Relaxed structures: CaZn2Si2

Films of CaZn2Si2 with (100) faces were cut to different thicknesses. Each has the bulk's composition, and bare surfaces. Indices refer to the conventional cell of the ordered crystal (Imm2). The in-plane lattice was held at the bulk's, and all atoms relaxed.

The (100) surface of CaZn2Si2 (Imm2), 4.1 Å film, relaxed in PBE (VASP):
10
Lattice="10.3342 0 0 0 4.3688 0 0 0 15.0432" pbc="T T F"
Zn 7.709 0 6.162
Zn 9.203 2.184 6.184
Si 1.358 2.184 6.633
Si 2.595 0 6.665
Ca 4.97 2.184 6.726
Ca 10.137 0 8.318
Si 6.525 0 8.41
Si 7.762 2.184 8.378
Zn 4.036 0 8.859
Zn 2.542 2.184 8.882

The (100) surface of CaZn2Si2 (Imm2), 6.1 Å film, relaxed in PBE (VASP):
15
Lattice="10.3342 0 0 0 4.3688 0 0 0 17.0863" pbc="T T F"
Si 2.582 0 6.284
Si 1.353 2.184 6.336
Zn 9.24 2.184 6.505
Ca 4.926 2.184 6.572
Zn 7.891 0 6.676
Ca 0.269 0 8.543
Zn 3.778 0 8.543
Si 6.184 0 8.543
Zn 2.481 2.184 8.543
Si 7.64 2.184 8.543
Zn 7.891 0 10.41
Ca 4.926 2.184 10.515
Zn 9.24 2.184 10.582
Si 2.582 0 10.803
Si 1.353 2.184 10.751

The (100) surface of CaZn2Si2 (Imm2), 8.2 Å film, relaxed in PBE (VASP):
20
Lattice="10.3342 0 0 0 4.3688 0 0 0 19.1295" pbc="T T F"
Zn 7.898 0 6.384
Zn 9.258 2.184 6.368
Si 2.553 0 6.475
Si 1.373 2.184 6.455
Ca 4.867 2.184 6.608
Si 6.323 0 8.361
Si 7.626 2.184 8.359
Ca 0.132 0 8.553
Zn 3.894 0 8.656
Zn 2.579 2.184 8.715
Zn 7.746 0 10.414
Zn 9.061 2.184 10.473
Ca 5.299 2.184 10.577
Si 2.459 0 10.77
Si 1.156 2.184 10.768
Ca 10.035 0 12.521
Si 6.54 0 12.674
Zn 2.73 2.184 12.746
Si 7.72 2.184 12.654
Zn 4.091 0 12.761
